Computed properties of CsAgRuCl6 (P312)

This crystal was modelled from KAgRuCl6 (P312) by replacing K by Cs.

The geometry is from r2SCAN (VASP, 450 eV cutoff) under symmetry constraints. Single-point runs followed with the hybrid CAM-B3LYP (VASP). Values from PBEsol (VASP) and the machine-learned potential MACE-MPA-0 follow a separate relaxation.

Computing times, on virtual CPUs of a shared Intel Xeon server
Method | k-points | One run
r2SCAN (VASP) | 5×5×4 | not given
r2SCAN (GPAW) | 5×5×4 | 33 min on 8 CPUs
PBEsol (VASP) | 5×5×4 | not given
r2SCAN+rVV10 (VASP) | 5×5×4 | not given
HLE17 (VASP) | 5×5×4 | not given
CAM-B3LYP (VASP) | 3×3×2 | not given
HSE06 (Quantum ESPRESSO) | 3×3×2 | not given
MACE-MPA-0 | n/a | under 1 s on 1 CPU
PBEsol+DMFT (w2dynamics) | 6×6×4 | not given
One run is the wall time to compute the 9-atom cell from scratch, at fixed geometry with those k-points, plus any analysis of its bands, orbitals and charges, which differs between methods. DMFT's k-points and times are for primitive cells, which can have fewer atoms, and one run covers its bands and all the iterations of its loop.

CAM-B3LYP is a long-range-corrected hybrid that was made for molecules, and leaves out a solid's screening. CAM-B3LYP typically makes a semiconductor's gap 2.5 eV too wide. The spins were started parallel, and another order may lie lower.

The crystal is trigonal (P312). Its primitive cell in extended XYZ format, in Å:
9
Lattice="6.6639 0 0 -3.332 5.7711 0 0 0 7.619" pbc="T T T"
Cl 2.412 0.241 5.147
Cl 5.249 1.969 5.147
Cl 2.334 3.562 5.147
Cl 4.329 3.562 2.472
Cl 4.252 0.241 2.472
Cl 1.415 1.969 2.472
Cs 0 0 0
Ru 3.332 1.924 3.809
Ag 0 3.847 3.809

Cs has 6 Cl at 3.46 Å; Ag has 6 Cl at 2.71 Å; Ru has 6 Cl at 2.34 Å.

Property | Method and value
Band gap (eV) | r2SCAN gives 0.07, PBEsol gives 0.08, CAM-B3LYP gives 1.96
Formation energy (eV/atom) | r2SCAN gives −1.054, PBEsol gives −0.884, MACE-MPA-0 gives −0.985
Spin moment per atom (μB) | r2SCAN gives 0.22, PBEsol gives 0.22, CAM-B3LYP gives 0.22
Volume per atom (Å³) | r2SCAN gives 32.56, PBEsol gives 31.15, MACE-MPA-0 gives 34.63
Bulk modulus (GPa) | MACE-MPA-0 gives 12

The r2SCAN gap is so narrow that the bands may be crossed or inverted. Dynamical mean-field theory (PBEsol+DMFT in w2dynamics; U = 4.8 eV and J = 0.62 eV on Ru d; a static U of 4 eV on Cl p) describes the paramagnet at 600 K. Such results depend on U and J, and a gap is typically 0.6 eV off. The paramagnet is an insulator, whose states are 29% Ru d just below the gap and 79% just above. It has a gap of about 0.3 eV and unscreened d moments of up to 1.8 μB.

At 0 K, MACE-MPA-0 finds no imaginary vibration in a supercell of 72 atoms.